Orthorhombic RuPdNi2B2 from first principles

This crystal was modelled from FePdNi2B2 (Fmm2; itself made from Ni2B by substitution) by replacing Fe by Ru.

The geometry is from r2SCAN (VASP, 520 eV cutoff) under symmetry constraints. Single-point runs followed with the hybrid HSE06 (VASP). Values from PBEsol (VASP) and the machine-learned potential SevenNet-0 follow a separate relaxation.

Computing times, on virtual CPUs of a shared AMD EPYC server
Method | k-points | One run
r2SCAN (VASP) | 11×11×11 | not given
r2SCAN (GPAW) | 11×11×11 | 19 min on 8 CPUs
PBEsol (VASP) | 11×11×11 | not given
OFR2 (VASP) | 11×11×11 | not given
SCAN (VASP) | 11×11×11 | not given
HSE06 (VASP) | 10×10×10 | not given
SevenNet-0 | n/a | under 1 s on 1 CPU
PBEsol+DMFT (w2dynamics) | 12×12×12 | not given
One run is the wall time to compute the 6-atom cell from scratch, at fixed geometry with those k-points, plus any analysis of its bands, orbitals and charges, which differs between methods. HSE06 (VASP) takes its exact exchange from every second k-point along each axis. DMFT's k-points and times are for primitive cells, which can have fewer atoms, and one run covers its bands and all the iterations of its loop.

The properties listed below are for a state with no moment on Ni. HSE06 tends to make a metal's bands too wide and its moments too large, so a GGA is often nearer to measurement. The density of states is a broadened average over interpolated bands, and can be 20% or more from the value at the Fermi level itself. A review of the runs doubts the density of states, as the average over energy may be far from the value at the Fermi level itself, and can even change the other way.

The crystal is orthorhombic (Fmm2). Its primitive cell in POSCAR format:
RuPdNi2B2
1.0
3.1402 -1.9131 3.6705
4.3088 0.005 0
1.1686 1.9181 3.6705
B Ru Ni Pd
2 1 2 1
Direct
0.7568 0.7568 0.7432
0.2568 0.2568 0.2432
0.325 0.325 0.675
0.8274 0.1713 0.8287
0.1713 0.8274 0.1726
0.6628 0.6628 0.3372

At 0 K, SevenNet-0 finds it unstable, with imaginary vibration at the zone centre (down to 100i cm⁻¹).

Formation energy (eV/atom): r2SCAN gives −0.051, PBEsol gives −0.115, SevenNet-0 gives −0.177
Volume per atom (Å³): r2SCAN gives 10.10, PBEsol gives 9.97, SevenNet-0 gives 10.43
Density of states at E_F (states/eV per atom): r2SCAN gives 0.49, HSE06 gives 0.30, PBEsol gives 0.50

It has no band gap in r2SCAN, and the states at the Fermi level are mainly Ni d and Ru d. It has none in HSE06 either. Dynamical mean-field theory (PBEsol+DMFT in w2dynamics; U = 8.5 eV and J = 0.93 eV on Ni d; U = 5.1 eV and J = 0.7 eV on Pd d; U = 4.7 eV and J = 0.62 eV on Ru d) describes the paramagnet at 600 K. Such results depend on U and J. The paramagnet is a Fermi liquid. It has a mass enhancement of 1.3 and no large unscreened d moment.